Relaxed structures: Ge7Si

In Ge7Si, one Si atom in 4 was replaced by B, Al or Sb. All runs used one cell of 32 atoms, in which the atoms and the lattice relaxed.

Ge7Si (P21/m), relaxed in HSE06:
{"group": "P2_1/m", "cell": {"a": 9.524, "b": 3.981, "c": 9.525, "beta": 92.74}, "sites": [["Ge", "2e", 0.0729, 0.75, 0.988], ["Ge", "2e", 0.1728, 0.75, 0.7554], ["Ge", "2e", 0.2352, 0.25, 0.3253], ["Ge", "2e", 0.2588, 0.75, 0.1775], ["Ge", "2e", 0.3211, 0.25, 0.7387], ["Ge", "2e", 0.4265, 0.25, 0.5098], ["Ge", "2e", 0.4905, 0.75, 0.074], ["Si", "2e", 0.01, 0.25, 0.4316]]}

B substituting for Si in Ge7Si (P21/m), 1 in 4, relaxed in r2SCAN:
32
Lattice="0 7.8643 0 -0.4301 0 9.4219 9.4091 -3.9322 0.0214" pbc="T T T"
Si 4.203 -1.177 0.082
Si 4.203 3.143 0.082
Ge 9.215 -2.949 0.721
Ge 9.264 0.983 0.705
Ge 6.851 4.915 1.453
Ge 7.015 0.983 1.647
Ge 2.995 -1.011 2.184
Ge 2.995 2.977 2.184
Ge 1.584 0.983 2.398
Ge 1.54 4.915 2.449
Ge 6.804 -1.036 2.996
Ge 6.804 3.002 2.996
Ge 4.604 -0.999 4.036
Ge 4.604 2.965 4.036
Ge 0.543 0.983 4.622
Ge 0.422 4.915 4.626
Ge 8.458 -1.031 4.807
Ge 8.458 2.997 4.807
Ge 4.399 0.983 5.424
Ge 4.38 4.915 5.483
Ge 2.191 0.983 6.441
Ge 2.12 4.915 6.379
Ge 7.394 -1.04 7.022
Ge 7.394 3.006 7.022
Ge 6.049 0.983 7.229
Ge 5.89 4.915 7.446
Ge 2.008 2.976 7.839
Ge 2.008 6.854 7.839
Ge -0.273 2.94 8.723
Ge -0.273 6.891 8.723
Si 4.905 0.983 9.345
B 4.907 4.915 9.347

B substituting for Si in Ge7Si (P21/m), 1 in 4, relaxed in PBEsol:
32
Lattice="0 7.8598 0 -0.4311 0 9.4121 9.3961 -3.9299 0.0198" pbc="T T T"
Si 4.209 -1.185 0.083
Si 4.209 3.15 0.083
Ge 9.195 -2.947 0.722
Ge 9.245 0.982 0.699
Ge 6.831 4.912 1.439
Ge 6.998 0.982 1.643
Ge 2.992 -1.013 2.174
Ge 2.992 2.978 2.174
Ge 1.585 0.982 2.391
Ge 1.532 4.912 2.446
Ge 6.792 -1.04 2.986
Ge 6.792 3.005 2.986
Ge 4.595 -1 4.032
Ge 4.595 2.965 4.032
Ge 0.553 0.982 4.62
Ge 0.409 4.912 4.62
Ge 8.443 -1.038 4.797
Ge 8.443 3.003 4.797
Ge 4.398 0.982 5.42
Ge 4.373 4.912 5.481
Ge 2.194 0.982 6.443
Ge 2.11 4.912 6.37
Ge 7.382 -1.046 7.012
Ge 7.382 3.011 7.012
Ge 6.046 0.982 7.227
Ge 5.873 4.912 7.449
Ge 2.013 2.977 7.837
Ge 2.013 6.847 7.837
Ge -0.27 2.935 8.713
Ge -0.27 6.889 8.713
Si 4.887 0.982 9.333
B 4.898 4.912 9.336

B substituting for Si in Ge7Si (P21/m), 1 in 4, relaxed in HSE06:
32
Lattice="0 7.8695 0 -0.4312 0 9.4318 9.4402 -3.9348 0.0217" pbc="T T T"
Si 4.221 -1.181 0.083
Si 4.221 3.148 0.083
Ge 9.241 -2.951 0.725
Ge 9.291 0.984 0.707
Ge 6.871 4.918 1.446
Ge 7.036 0.984 1.645
Ge 3.005 -1.012 2.184
Ge 3.005 2.979 2.184
Ge 1.589 0.984 2.399
Ge 1.544 4.918 2.45
Ge 6.823 -1.039 3
Ge 6.823 3.006 3
Ge 4.619 -1.001 4.039
Ge 4.619 2.968 4.039
Ge 0.549 0.984 4.63
Ge 0.423 4.918 4.63
Ge 8.485 -1.034 4.81
Ge 8.485 3.001 4.81
Ge 4.415 0.984 5.433
Ge 4.394 4.918 5.492
Ge 2.127 4.918 6.384
Ge 2.203 0.984 6.451
Ge 7.421 -1.043 7.03
Ge 7.421 3.01 7.03
Ge 6.07 0.984 7.24
Ge 5.906 4.918 7.459
Ge 2.018 2.98 7.851
Ge 2.018 6.857 7.851
Ge -0.27 2.941 8.73
Ge -0.27 6.896 8.73
Si 4.917 0.984 9.354
B 4.924 4.918 9.358

Al substituting for Si in Ge7Si (P21/m), 1 in 4, relaxed in r2SCAN:
32
Lattice="0 7.9754 0 -0.4363 0 9.5257 9.5187 -3.9877 0.0205" pbc="T T T"
Si 4.069 -0.954 0.096
Si 4.069 2.947 0.096
Ge 9.384 -2.991 0.744
Ge 9.377 0.997 0.716
Ge 7.128 -2.991 1.685
Ge 7.1 0.997 1.662
Ge 2.991 -0.971 2.246
Ge 2.991 2.965 2.246
Ge 1.558 0.997 2.495
Ge 1.595 4.985 2.455
Ge 6.929 -0.999 3.089
Ge 6.929 2.992 3.089
Ge 4.669 -0.992 4.053
Ge 4.669 2.986 4.053
Ge 0.458 0.997 4.683
Ge 0.542 4.985 4.676
Ge 8.606 -0.962 4.883
Ge 8.606 2.956 4.883
Ge 4.417 0.997 5.473
Ge 4.451 4.985 5.452
Ge 2.165 0.997 6.448
Ge 2.215 4.985 6.483
Ge 7.505 -0.995 7.07
Ge 7.505 2.989 7.07
Ge 6.076 0.997 7.306
Ge 6.106 4.985 7.257
Ge 1.958 2.97 7.887
Ge 1.958 6.999 7.887
Ge -0.311 2.984 8.828
Ge -0.311 6.985 8.828
Al 4.969 4.985 9.45
Si 4.947 0.997 9.455

Al substituting for Si in Ge7Si (P21/m), 1 in 4, relaxed in PBEsol:
32
Lattice="0 7.9751 0 -0.4373 0 9.5164 9.5061 -3.9876 0.0188" pbc="T T T"
Si 4.066 -0.952 0.095
Si 4.066 2.945 0.095
Ge 9.37 -2.991 0.74
Ge 9.363 0.997 0.714
Ge 7.114 -2.991 1.679
Ge 7.087 0.997 1.657
Ge 2.986 -0.969 2.241
Ge 2.986 2.962 2.241
Ge 1.553 0.997 2.496
Ge 1.597 4.984 2.45
Ge 6.921 -0.999 3.082
Ge 6.921 2.992 3.082
Ge 4.663 -0.992 4.047
Ge 4.663 2.985 4.047
Ge 0.45 0.997 4.68
Ge 0.549 4.984 4.672
Ge 8.595 -0.957 4.878
Ge 8.595 2.951 4.878
Ge 4.447 4.984 5.444
Ge 4.411 0.997 5.466
Ge 2.16 0.997 6.44
Ge 2.217 4.984 6.482
Ge 7.492 -0.994 7.062
Ge 7.492 2.988 7.062
Ge 6.065 0.997 7.301
Ge 6.097 4.984 7.252
Ge 1.956 2.968 7.88
Ge 1.956 7 7.88
Ge -0.312 2.984 8.82
Ge -0.312 6.985 8.82
Si 4.936 0.997 9.445
Al 4.953 4.984 9.438

Sb substituting for Si in Ge7Si (P21/m), 1 in 4, relaxed in r2SCAN:
32
Lattice="0 8.0941 0 -0.4326 0 9.542 9.5234 -4.0471 0.0243" pbc="T T T"
Si 3.996 -0.832 0.112
Si 3.996 2.855 0.112
Ge 9.425 -3.035 0.701
Ge 9.389 1.012 0.716
Ge 7.123 1.012 1.676
Ge 7.252 -3.035 1.825
Ge 2.971 -0.987 2.276
Ge 2.971 3.011 2.276
Ge 1.564 1.012 2.499
Ge 1.601 5.059 2.462
Ge 6.911 -0.976 3.11
Ge 6.911 3 3.11
Ge 4.663 -1.001 4.08
Ge 4.663 3.025 4.08
Ge 0.45 1.012 4.687
Ge 0.539 5.059 4.685
Ge 8.623 -0.98 4.893
Ge 8.623 3.003 4.893
Ge 4.414 5.059 5.43
Ge 4.406 1.012 5.47
Ge 2.166 1.012 6.46
Ge 2.216 5.059 6.521
Ge 7.527 -0.972 7.086
Ge 7.527 2.996 7.086
Ge 6.195 5.059 7.128
Ge 6.074 1.012 7.302
Ge 1.946 -0.978 7.867
Ge 1.946 3.002 7.867
Ge -0.301 3.041 8.856
Ge -0.301 7.077 8.856
Si 5.005 1.012 9.462
Sb 4.961 5.059 9.473

Sb substituting for Si in Ge7Si (P21/m), 1 in 4, relaxed in PBEsol:
32
Lattice="0 8.0945 0 -0.4337 0 9.5324 9.5126 -4.0473 0.0227" pbc="T T T"
Si 3.992 -0.833 0.112
Si 3.992 2.856 0.112
Ge 9.416 -3.035 0.693
Ge 9.378 1.012 0.716
Ge 7.114 1.012 1.672
Ge 7.246 -3.035 1.825
Ge 2.966 -0.988 2.274
Ge 2.966 3.012 2.274
Ge 1.561 1.012 2.496
Ge 1.6 5.059 2.462
Ge 6.901 -0.975 3.103
Ge 6.901 2.999 3.103
Ge 4.657 -1.002 4.076
Ge 4.657 3.026 4.076
Ge 0.443 1.012 4.682
Ge 0.541 5.059 4.683
Ge 8.613 -0.978 4.887
Ge 8.613 3.001 4.887
Ge 4.407 5.059 5.422
Ge 4.398 1.012 5.461
Ge 2.16 1.012 6.452
Ge 2.215 5.059 6.519
Ge 7.517 -0.968 7.08
Ge 7.517 2.992 7.08
Ge 6.192 5.059 7.117
Ge 6.063 1.012 7.293
Ge 1.943 -0.979 7.857
Ge 1.943 3.002 7.857
Ge -0.301 3.043 8.85
Ge -0.301 7.075 8.85
Si 5.001 1.012 9.451
Sb 4.954 5.059 9.46

Sb substituting for Si in Ge7Si (P21/m), 1 in 4, relaxed in HSE06:
32
Lattice="0 8.0904 0 -0.4607 0 9.5332 9.5514 -4.0452 -0.0025" pbc="T T T"
Si 4.019 -0.824 0.103
Si 4.019 2.847 0.103
Ge 9.443 -3.034 0.673
Ge 9.412 1.011 0.693
Ge 7.142 1.011 1.65
Ge 7.262 -3.034 1.788
Ge 2.975 -0.982 2.263
Ge 2.975 3.005 2.263
Ge 1.561 1.011 2.492
Ge 1.607 5.057 2.455
Ge 6.915 -0.977 3.083
Ge 6.915 3 3.083
Ge 4.67 -1 4.062
Ge 4.67 3.023 4.062
Ge 0.433 1.011 4.678
Ge 0.529 5.057 4.681
Ge 8.637 -0.978 4.861
Ge 8.637 3.001 4.861
Ge 4.404 5.057 5.418
Ge 4.401 1.011 5.454
Ge 2.158 1.011 6.445
Ge 2.21 5.057 6.517
Ge 7.527 -0.97 7.057
Ge 7.527 2.993 7.057
Ge 6.195 5.057 7.112
Ge 6.073 1.011 7.279
Ge 1.927 -0.975 7.861
Ge 1.927 2.998 7.861
Ge -0.323 3.041 8.848
Ge -0.323 7.072 8.848
Si 4.994 1.011 9.438
Sb 4.933 5.057 9.44
